Relaxed structures: LiCuS

Films of LiCuS with (11-20) faces were cut to different thicknesses. Each has the bulk's composition, and bare surfaces. Indices refer to the conventional cell of the ordered crystal (P63/mmc). The in-plane lattice was held at the bulk's, and all atoms relaxed.

LiCuS (P63/mmc), relaxed in r2SCAN:
{"group": "P6_3/mmc", "cell": {"a": 3.852, "c": 6.899}, "sites": [["Cu", "2c", "1/3", "2/3", 0.25], ["Li", "2a", 0, 0, 0], ["S", "2d", "1/3", "2/3", 0.75]]}

LiCuS (P63/mmc), relaxed in r2SCAN+D3(BJ):
{"group": "P6_3/mmc", "cell": {"a": 3.836, "c": 6.669}, "sites": [["Cu", "2c", "1/3", "2/3", 0.25], ["Li", "2a", 0, 0, 0], ["S", "2d", "1/3", "2/3", 0.75]]}

The (11-20) surface of LiCuS (P63/mmc), 3.9 Å film, relaxed in r2SCAN:
12
Lattice="6.8984 0 0 0 6.672 0 0 0 14.939" pbc="T T F"
Li 0 3.336 5.601
Li 3.449 3.336 5.601
S 1.725 1.937 6.113
S 5.174 4.735 6.113
Cu 1.725 0.157 7.32
Cu 5.174 6.515 7.32
Cu 5.174 3.179 7.619
Cu 1.725 3.493 7.619
S 5.174 1.399 8.826
S 1.725 5.273 8.826
Li 0 0 9.338
Li 3.449 0 9.338

The (11-20) surface of LiCuS (P63/mmc), 3.9 Å film, relaxed in PBE:
12
Lattice="6.9837 0 0 0 6.7169 0 0 0 14.939" pbc="T T F"
Li 0 3.358 5.614
Li 3.492 3.358 5.614
S 1.746 1.984 6.1
S 5.238 4.732 6.1
Cu 1.746 0.198 7.324
Cu 5.238 6.519 7.324
Cu 5.238 3.161 7.615
Cu 1.746 3.556 7.615
S 5.238 1.374 8.839
S 1.746 5.343 8.839
Li 0 0 9.325
Li 3.492 0 9.325

The (11-20) surface of LiCuS (P63/mmc), 3.9 Å film, relaxed in r2SCAN+D3(BJ):
12
Lattice="6.6687 0 0 0 6.6445 0 0 0 14.939" pbc="T T F"
Li 0 3.322 5.594
Li 3.334 3.322 5.594
S 1.667 1.856 6.103
S 5.002 4.788 6.103
Cu 1.667 0.068 7.302
Cu 5.002 6.577 7.302
Cu 5.002 3.254 7.637
Cu 1.667 3.39 7.637
S 5.002 1.466 8.836
S 1.667 5.179 8.836
Li 0 0 9.345
Li 3.334 0 9.345

The (11-20) surface of LiCuS (P63/mmc), 5.8 Å film, relaxed in r2SCAN:
18
Lattice="6.8984 0 0 0 6.672 0 0 0 16.878" pbc="T T F"
S 1.725 1.668 6.257
S 5.174 5.004 6.257
Li 0 3.336 6.777
Li 3.449 3.336 6.777
Cu 5.174 0.389 6.865
Cu 1.725 6.283 6.865
Li 0 0 8.439
Li 3.449 0 8.439
Cu 1.725 1.891 8.439
S 5.174 1.96 8.439
S 1.725 4.712 8.439
Cu 5.174 4.781 8.439
Cu 5.174 0.389 10.013
Cu 1.725 6.283 10.013
Li 0 3.336 10.101
Li 3.449 3.336 10.101
S 1.725 1.668 10.621
S 5.174 5.004 10.621

The (11-20) surface of LiCuS (P63/mmc), 5.8 Å film, relaxed in PBE:
18
Lattice="6.9837 0 0 0 6.7169 0 0 0 16.878" pbc="T T F"
S 1.746 1.74 6.236
S 5.238 4.977 6.236
Cu 5.238 0.331 6.846
Li 0 3.358 6.784
Li 3.492 3.358 6.784
Cu 1.746 6.386 6.846
Li 0 0 8.439
Li 3.492 0 8.439
Cu 1.746 1.933 8.439
S 5.238 1.909 8.439
S 1.746 4.808 8.439
Cu 5.238 4.784 8.439
Cu 5.238 0.331 10.032
Cu 1.746 6.386 10.032
Li 0 3.358 10.094
Li 3.492 3.358 10.094
S 1.746 1.74 10.642
S 5.238 4.977 10.642

The (11-20) surface of LiCuS (P63/mmc), 5.8 Å film, relaxed in r2SCAN+D3(BJ):
18
Lattice="6.6687 0 0 0 6.6445 0 0 0 16.878" pbc="T T F"
S 1.667 1.594 6.263
S 5.002 5.051 6.263
Cu 5.002 0.48 6.832
Li 0 3.322 6.779
Li 3.334 3.322 6.779
Cu 1.667 6.164 6.832
Li 0 0 8.439
Li 3.334 0 8.439
Cu 1.667 1.893 8.439
S 5.002 2.028 8.439
S 1.667 4.616 8.439
Cu 5.002 4.751 8.439
Cu 5.002 0.48 10.046
Cu 1.667 6.164 10.046
Li 0 3.322 10.099
Li 3.334 3.322 10.099
S 1.667 1.594 10.615
S 5.002 5.051 10.615

The (11-20) surface of LiCuS (P63/mmc), 7.8 Å film, relaxed in r2SCAN:
24
Lattice="6.8984 0 0 0 6.672 0 0 0 18.8171" pbc="T T F"
S 1.725 1.682 6.103
S 5.174 4.99 6.103
Li 0 3.336 6.496
Li 3.449 3.336 6.496
Cu 5.174 0.252 7.052
Cu 1.725 6.42 7.052
Cu 1.725 1.942 8.264
Cu 5.174 4.73 8.264
S 5.174 1.97 8.412
S 1.725 4.702 8.412
Li 0 0 9.068
Li 3.449 0 9.068
Li 0 3.336 9.749
Li 3.449 3.336 9.749
S 1.725 1.366 10.405
S 5.174 5.306 10.405
Cu 5.174 1.394 10.553
Cu 1.725 5.278 10.553
Cu 1.725 3.084 11.765
Cu 5.174 3.588 11.765
Li 0 0 12.321
Li 3.449 0 12.321
S 5.174 1.654 12.714
S 1.725 5.018 12.714

The (11-20) surface of LiCuS (P63/mmc), 7.8 Å film, relaxed in PBE:
24
Lattice="6.9837 0 0 0 6.7169 0 0 0 18.8171" pbc="T T F"
S 1.746 1.732 6.089
S 5.238 4.985 6.089
Li 0 3.358 6.514
Li 3.492 3.358 6.514
Cu 5.238 0.226 7.028
Cu 1.746 6.491 7.028
Cu 1.746 1.987 8.267
Cu 5.238 4.73 8.267
S 5.238 1.955 8.399
S 1.746 4.762 8.399
Li 0 0 9.056
Li 3.492 0 9.056
Li 0 3.358 9.761
Li 3.492 3.358 9.761
S 1.746 1.403 10.418
S 5.238 5.314 10.418
Cu 5.238 1.372 10.55
Cu 1.746 5.345 10.55
Cu 1.746 3.132 11.789
Cu 5.238 3.584 11.789
Li 0 0 12.303
Li 3.492 0 12.303
S 5.238 1.627 12.728
S 1.746 5.09 12.728

The (11-20) surface of LiCuS (P63/mmc), 7.8 Å film, relaxed in r2SCAN+D3(BJ):
24
Lattice="6.6687 0 0 0 6.6445 0 0 0 18.8171" pbc="T T F"
S 1.667 1.64 6.096
S 5.002 5.005 6.096
Li 0 3.322 6.531
Li 3.334 3.322 6.531
Cu 5.002 0.293 7.042
Cu 1.667 6.352 7.042
Cu 1.667 1.904 8.26
Cu 5.002 4.74 8.26
S 5.002 2.005 8.412
S 1.667 4.64 8.412
Li 0 0 9.063
Li 3.334 0 9.063
Li 0 3.322 9.754
Li 3.334 3.322 9.754
S 1.667 1.317 10.405
S 5.002 5.327 10.405
Cu 5.002 1.418 10.557
Cu 1.667 5.227 10.557
Cu 1.667 3.029 11.775
Cu 5.002 3.615 11.775
Li 0 0 12.286
Li 3.334 0 12.286
S 5.002 1.682 12.721
S 1.667 4.962 12.721

The (11-20) surface of LiCuS (P63/mmc), 9.7 Å film, relaxed in r2SCAN:
30
Lattice="6.8984 0 0 0 6.672 0 0 0 20.7561" pbc="T T F"
S 1.725 1.67 6.144
S 5.174 5.002 6.144
Li 0 3.336 6.544
Li 3.449 3.336 6.544
Cu 5.174 0.293 6.99
Cu 1.725 6.379 6.99
S 5.174 2.037 8.346
Cu 1.725 2.07 8.307
S 1.725 4.635 8.346
Cu 5.174 4.602 8.307
Li 0 0 8.831
Li 3.449 0 8.831
S 1.725 1.235 10.378
Cu 5.174 1.232 10.378
Li 0 3.336 10.378
Li 3.449 3.336 10.378
Cu 1.725 5.44 10.378
S 5.174 5.437 10.378
Li 0 0 11.925
Li 3.449 0 11.925
S 5.174 2.037 12.411
Cu 1.725 2.07 12.449
S 1.725 4.635 12.411
Cu 5.174 4.602 12.449
Cu 5.174 0.293 13.766
Cu 1.725 6.379 13.766
Li 0 3.336 14.212
Li 3.449 3.336 14.212
S 1.725 1.67 14.612
S 5.174 5.002 14.612

The (11-20) surface of LiCuS (P63/mmc), 9.7 Å film, relaxed in PBE:
30
Lattice="6.9837 0 0 0 6.7169 0 0 0 20.7561" pbc="T T F"
S 1.746 1.734 6.11
S 5.238 4.983 6.11
Li 0 3.358 6.544
Li 3.492 3.358 6.544
Cu 5.238 0.242 6.966
Cu 1.746 6.474 6.966
S 5.238 2.007 8.315
Cu 1.746 2.106 8.294
Cu 5.238 4.611 8.294
S 1.746 4.71 8.315
Li 0 0 8.834
Li 3.492 0 8.834
S 1.746 1.278 10.378
Cu 5.238 1.259 10.378
Li 0 3.358 10.378
Li 3.492 3.358 10.378
S 5.238 5.439 10.378
Cu 1.746 5.458 10.378
Li 0 0 11.922
Li 3.492 0 11.922
S 5.238 2.007 12.441
S 1.746 4.71 12.441
Cu 1.746 2.106 12.462
Cu 5.238 4.611 12.462
Cu 5.238 0.242 13.79
Cu 1.746 6.474 13.79
Li 0 3.358 14.213
Li 3.492 3.358 14.213
S 1.746 1.734 14.646
S 5.238 4.983 14.646

The (11-20) surface of LiCuS (P63/mmc), 9.7 Å film, relaxed in r2SCAN+D3(BJ):
30
Lattice="6.6687 0 0 0 6.6445 0 0 0 20.7561" pbc="T T F"
S 1.667 1.618 6.149
S 5.002 5.027 6.149
Li 0 3.322 6.562
Li 3.334 3.322 6.562
Cu 5.002 0.349 6.981
Cu 1.667 6.295 6.981
Cu 1.667 2.054 8.311
Cu 5.002 4.591 8.311
S 5.002 2.079 8.36
S 1.667 4.565 8.36
Li 0 0 8.832
Li 3.334 0 8.832
S 1.667 1.201 10.378
Cu 5.002 1.236 10.378
Li 0 3.322 10.378
Li 3.334 3.322 10.378
Cu 1.667 5.408 10.378
S 5.002 5.444 10.378
Li 0 0 11.924
Li 3.334 0 11.924
Cu 1.667 2.054 12.445
S 5.002 2.079 12.396
S 1.667 4.565 12.396
Cu 5.002 4.591 12.445
Cu 5.002 0.349 13.775
Cu 1.667 6.295 13.775
Li 0 3.322 14.194
Li 3.334 3.322 14.194
S 1.667 1.618 14.607
S 5.002 5.027 14.607
